Relaxed structures: HfCoIrSi2

Films of HfCoIrSi2 with (110) faces were cut to different thicknesses. Each has the bulk's composition, and bare surfaces. Indices refer to the conventional cell of the ordered crystal (Cmme). On the tetragonal axes of the simpler crystal in which Co and Ir aren't told apart, (110) is of the type {112}. The in-plane lattice was held at the bulk's, and all atoms relaxed.

HfCoIrSi2 (Cmme), spin-polarized, relaxed in PBEsol (VASP):
{"group": "Cmme", "cell": {"a": 5.473, "b": 9.598, "c": 5.379}, "sites": [["Co", "4b", 0.25, 0, 0.5], ["Hf", "4g", 0, 0.25, 0.2399], ["Ir", "4a", 0.25, 0, 0], ["Si", "8m", 0, 0.1308, 0.7285]]}

The (110) surface of HfCoIrSi2 (Cmme), 4.8 Å film, spin-polarized, relaxed in PBEsol (VASP):
10
Lattice="5.379 0 0 0 5.5242 0 0 0 16.5105" pbc="T T F"
Si 1.521 4.456 6.312
Ir 5.336 0.472 7.131
Co 2.777 0.543 7.202
Si 1.413 2.334 7.378
Hf 4.022 3.363 7.421
Si 3.966 0.377 9.132
Hf 1.357 4.872 9.089
Co 2.602 2.168 9.309
Ir 0.043 2.239 9.379
Si 3.858 3.779 10.199

The (110) surface of HfCoIrSi2 (Cmme), 7.1 Å film, spin-polarized, relaxed in PBEsol (VASP):
15
Lattice="5.379 0 0 0 5.5242 0 0 0 18.8875" pbc="T T F"
Si 1.484 4.451 6.461
Ir 5.358 0.548 7.097
Co 2.733 0.608 7.122
Hf 4.065 3.375 7.316
Si 1.437 2.364 7.489
Si 3.921 0.269 8.879
Ir 0.03 2.033 9.444
Co 2.653 2.033 9.444
Hf 1.292 4.795 9.444
Si 3.921 3.798 10.009
Si 1.437 1.702 11.399
Hf 4.065 0.691 11.571
Co 2.733 3.459 11.766
Ir 5.358 3.519 11.79
Si 1.484 5.14 12.427

The (110) surface of HfCoIrSi2 (Cmme), 9.5 Å film, spin-polarized, relaxed in PBEsol (VASP):
20
Lattice="5.379 0 0 0 5.5242 0 0 0 21.2644" pbc="T T F"
Si 1.459 4.45 6.45
Ir 5.331 0.538 7.105
Co 2.718 0.591 7.14
Hf 4.036 3.404 7.322
Si 1.41 2.359 7.463
Si 3.913 0.28 8.926
Ir 0.003 2.065 9.42
Co 2.658 2.07 9.383
Hf 1.285 4.826 9.417
Si 3.898 3.807 10.057
Si 1.481 1.614 11.207
Hf 4.094 0.596 11.847
Ir 5.376 3.357 11.845
Co 2.721 3.351 11.881
Si 1.466 5.141 12.338
Si 3.969 3.063 13.802
Hf 1.343 2.018 13.943
Co 2.661 4.83 14.124
Ir 0.048 4.883 14.16
Si 3.92 0.971 14.814
